Relaxed structures: PbSnO3

In PbSnO3, every Sn atom was replaced by Zr, Nb or Hf. Each began in the structure of PbSnO3, and the atoms and the lattice relaxed within its symmetry.

PbSnO3 (R-3), relaxed in PBEsol (GPAW):
{"group": "R-3", "cell": {"a": 5.449, "c": 19.444}, "sites": [["O", "18f", 0.0015, 0.6366, 0.9419], ["Pb", "6c", 0, 0, 0.1142], ["Sn", "6c", 0, 0, 0.3341]]}

PbZrO3 (R-3), relaxed in PBEsol (GPAW):
{"group": "R-3", "cell": {"a": 5.535, "c": 18.653}, "sites": [["O", "18f", 0.0032, 0.3642, 0.9402], ["Pb", "6c", 0, 0, 0.1182], ["Zr", "6c", 0, 0, 0.3357]]}

PbZrO3 (R-3), relaxed in HSE06 (VASP) (doubtful: it relaxed to a cell whose proportions differ from the given one's by over 8%):
{"group": "R-3", "cell": {"a": 5.521, "c": 21.642}, "sites": [["O", "18f", 0.0004, 0.6437, 0.9489], ["Pb", "6c", 0, 0, 0.1024], ["Zr", "6c", 0, 0, 0.3335]]}

PbHfO3 (R-3), relaxed in r2SCAN (VASP):
{"group": "R-3", "cell": {"a": 5.487, "c": 19.71}, "sites": [["Hf", "6c", 0, 0, 0.3342], ["O", "18f", 0.0014, 0.6391, 0.9438], ["Pb", "6c", 0, 0, 0.1131]]}

PbHfO3 (R-3), relaxed in PBEsol (GPAW):
{"group": "R-3", "cell": {"a": 5.508, "c": 18.93}, "sites": [["Hf", "6c", 0, 0, 0.3348], ["O", "18f", 0.0024, 0.6388, 0.9409], ["Pb", "6c", 0, 0, 0.1169]]}

PbHfO3 (R-3), relaxed in HSE06 (VASP) (doubtful: it relaxed to a cell whose proportions differ from the given one's by over 8%):
{"group": "R-3", "cell": {"a": 5.462, "c": 21.865}, "sites": [["Hf", "6c", 0, 0, 0.3334], ["O", "18f", 0.0003, 0.3586, 0.9496], ["Pb", "6c", 0, 0, 0.1017]]}
